Relaxed structures: Mg2La

In Mg2La, one Mg atom in 24 (site 1 of 2) was replaced by Al, Cd or Pb. All runs used one cell of 36 atoms, in which the atoms and the lattice relaxed.

Mg2La (P63/mmc), relaxed in PBEsol:
{"group": "P6_3/mmc", "cell": {"a": 6.164, "c": 9.935}, "sites": [["La", "4f", "1/3", "2/3", 0.0734], ["Mg", "2a", 0, 0, 0], ["Mg", "6h", 0.1699, 0.3397, 0.75]]}

Mg2La (P63/mmc), relaxed in HSE06:
{"group": "P6_3/mmc", "cell": {"a": 6.229, "c": 10.205}, "sites": [["La", "4f", "1/3", "2/3", 0.075], ["Mg", "2a", 0, 0, 0], ["Mg", "6h", 0.1701, 0.3402, 0.75]]}

Al substituting for Mg (site 1 of 2) in Mg2La (P63/mmc), 1 in 24, relaxed in r2SCAN:
{"group": "P-31m", "cell": {"a": 10.758, "c": 10.075}, "sites": [["Al", "1a", 0, 0, 0], ["La", "6k", 0, 0.3258, 0.0697], ["La", "6k", 0, 0.3342, 0.428], ["Mg", "1b", 0, 0, 0.5], ["Mg", "2c", "1/3", "2/3", 0], ["Mg", "2d", "1/3", "2/3", 0.5], ["Mg", "6k", 0, 0.1675, 0.7529], ["Mg", "12l", 0.1636, 0.4969, 0.7508]]}

Al substituting for Mg (site 1 of 2) in Mg2La (P63/mmc), 1 in 24, relaxed in PBEsol:
{"group": "P-31m", "cell": {"a": 10.64, "c": 9.9}, "sites": [["Al", "1a", 0, 0, 0], ["La", "6k", 0, 0.3246, 0.0683], ["La", "6k", 0, 0.3343, 0.4273], ["Mg", "1b", 0, 0, 0.5], ["Mg", "2c", "1/3", "2/3", 0], ["Mg", "2d", "1/3", "2/3", 0.5], ["Mg", "6k", 0, 0.1678, 0.7528], ["Mg", "12l", 0.1633, 0.4967, 0.7509]]}

Al substituting for Mg (site 1 of 2) in Mg2La (P63/mmc), 1 in 24, relaxed in HSE06:
{"group": "P-31m", "cell": {"a": 10.747, "c": 10.162}, "sites": [["Al", "1a", 0, 0, 0], ["La", "6k", 0, 0.3255, 0.0713], ["La", "6k", 0, 0.3348, 0.4249], ["Mg", "1b", 0, 0, 0.5], ["Mg", "2c", "1/3", "2/3", 0], ["Mg", "2d", "1/3", "2/3", 0.5], ["Mg", "6k", 0, 0.1683, 0.7531], ["Mg", "12l", 0.163, 0.4961, 0.7508]]}

Cd substituting for Mg (site 1 of 2) in Mg2La (P63/mmc), 1 in 24, relaxed in r2SCAN:
{"group": "P-31m", "cell": {"a": 10.78, "c": 10.085}, "sites": [["Cd", "1a", 0, 0, 0], ["La", "6k", 0, 0.3308, 0.0713], ["La", "6k", 0, 0.3335, 0.4275], ["Mg", "1b", 0, 0, 0.5], ["Mg", "2c", "1/3", "2/3", 0], ["Mg", "2d", "1/3", "2/3", 0.5], ["Mg", "6k", 0, 0.1678, 0.7524], ["Mg", "12l", 0.1637, 0.497, 0.7504]]}

Cd substituting for Mg (site 1 of 2) in Mg2La (P63/mmc), 1 in 24, relaxed in PBEsol:
{"group": "P-31m", "cell": {"a": 10.663, "c": 9.894}, "sites": [["Cd", "1a", 0, 0, 0], ["La", "6k", 0, 0.3303, 0.0715], ["La", "6k", 0, 0.3335, 0.4266], ["Mg", "1b", 0, 0, 0.5], ["Mg", "2c", "1/3", "2/3", 0], ["Mg", "2d", "1/3", "2/3", 0.5], ["Mg", "6k", 0, 0.168, 0.7531], ["Mg", "12l", 0.1633, 0.4966, 0.7504]]}

Cd substituting for Mg (site 1 of 2) in Mg2La (P63/mmc), 1 in 24, relaxed in HSE06:
{"group": "P-31m", "cell": {"a": 10.776, "c": 10.176}, "sites": [["Cd", "1a", 0, 0, 0], ["La", "6k", 0, 0.3309, 0.0736], ["La", "6k", 0, 0.3336, 0.4248], ["Mg", "1b", 0, 0, 0.5], ["Mg", "2c", "1/3", "2/3", 0], ["Mg", "2d", "1/3", "2/3", 0.5], ["Mg", "6k", 0, 0.1686, 0.752], ["Mg", "12l", 0.163, 0.4963, 0.7504]]}

Pb substituting for Mg (site 1 of 2) in Mg2La (P63/mmc), 1 in 24, relaxed in r2SCAN:
{"group": "P-31m", "cell": {"a": 10.79, "c": 10.107}, "sites": [["La", "6k", 0, 0.3283, 0.0719], ["La", "6k", 0, 0.3366, 0.4274], ["Mg", "1b", 0, 0, 0.5], ["Mg", "2c", "1/3", "2/3", 0], ["Mg", "2d", "1/3", "2/3", 0.5], ["Mg", "6k", 0, 0.1705, 0.7453], ["Mg", "12l", 0.1636, 0.4967, 0.7515], ["Pb", "1a", 0, 0, 0]]}

Pb substituting for Mg (site 1 of 2) in Mg2La (P63/mmc), 1 in 24, relaxed in PBEsol:
{"group": "P-31m", "cell": {"a": 10.69, "c": 9.911}, "sites": [["La", "6k", 0, 0.3261, 0.9277], ["La", "6k", 0, 0.3369, 0.5733], ["Mg", "1b", 0, 0, 0.5], ["Mg", "2c", "1/3", "2/3", 0], ["Mg", "2d", "1/3", "2/3", 0.5], ["Mg", "6k", 0, 0.1709, 0.255], ["Mg", "12l", 0.1632, 0.4966, 0.2482], ["Pb", "1a", 0, 0, 0]]}

Pb substituting for Mg (site 1 of 2) in Mg2La (P63/mmc), 1 in 24, relaxed in HSE06:
{"group": "P-31m", "cell": {"a": 10.775, "c": 10.208}, "sites": [["La", "6k", 0, 0.3282, 0.0733], ["La", "6k", 0, 0.337, 0.4248], ["Mg", "1b", 0, 0, 0.5], ["Mg", "2c", "1/3", "2/3", 0], ["Mg", "2d", "1/3", "2/3", 0.5], ["Mg", "6k", 0, 0.1709, 0.7453], ["Mg", "12l", 0.163, 0.4958, 0.7515], ["Pb", "1a", 0, 0, 0]]}
